Crystal record: Ac2Sc4O8IBr (I4/mmm)

Ac2Sc4O8IBr was modelled from AcLa2O4I (P4/mmm) by replacing 50% of the I by Br in an ordered pattern, then replacing La by Sc.

The geometry is from r2SCAN (VASP, 520 eV cutoff) under symmetry constraints. Single-point runs followed with the hybrid HSE06 (VASP). Values from PBEsol (VASP) follow a separate relaxation.

Computing times, on virtual CPUs of a shared Intel Xeon server
Method | k-points | One run
r2SCAN (VASP) | 4×4×4 | 2.1 min on 8 CPUs
PBEsol (VASP) | 4×4×4 | 2.2 min on 4 CPUs
HSE06 (VASP) | 2×2×2 | 4.8 min on 16 CPUs
One run is the wall time to compute the 16-atom cell from scratch, at fixed geometry with those k-points, plus any analysis of its bands, orbitals and charges, which differs between methods.

A machine-learned potential finds that this structure, once disturbed, distorts and gains at least 68 meV per atom. Spin-orbit coupling is left out of the properties listed below, though the crystal holds Ac and I. The formation energy's elemental references include the Br2 molecule and the I2 molecule.

Property | r2SCAN | HSE06 | PBEsol
Band gap (eV) | 2.06 | 3.10 | 1.62
Formation energy (eV/atom) | −3.294 | n/a | −3.097
Volume per atom (Å³) | 17.56 | n/a | 17.02
Harmonic-mean electron mass (m_e) | 0.830 | n/a | 0.808
Harmonic-mean hole mass (m_e) | 1.57 | n/a | 1.43

In r2SCAN the gap is indirect; the valence edge is mainly O p; the conduction edge is mainly Sc d.

At 0 K, the machine-learned potential MACE-MPA-0+D3(BJ) finds it unstable against strain.

{"space_group": "I4/mmm (No. 139)", "abc_angstrom": [5.499, 5.499, 18.582], "angles": [90, 90, 90], "sites": [["O", "16m", 0.25, 0.25, 0.1618], ["Br", "2b", 0, 0, 0.5], ["I", "2a", 0, 0, 0], ["Sc", "8g", 0, 0.5, 0.122], ["Ac", "4e", 0, 0, 0.2502]]}

Ac has 8 O at 2.54 Å; Sc has 2 Br at 3.56, 2 I at 3.56 and 4 O at 2.08 Å.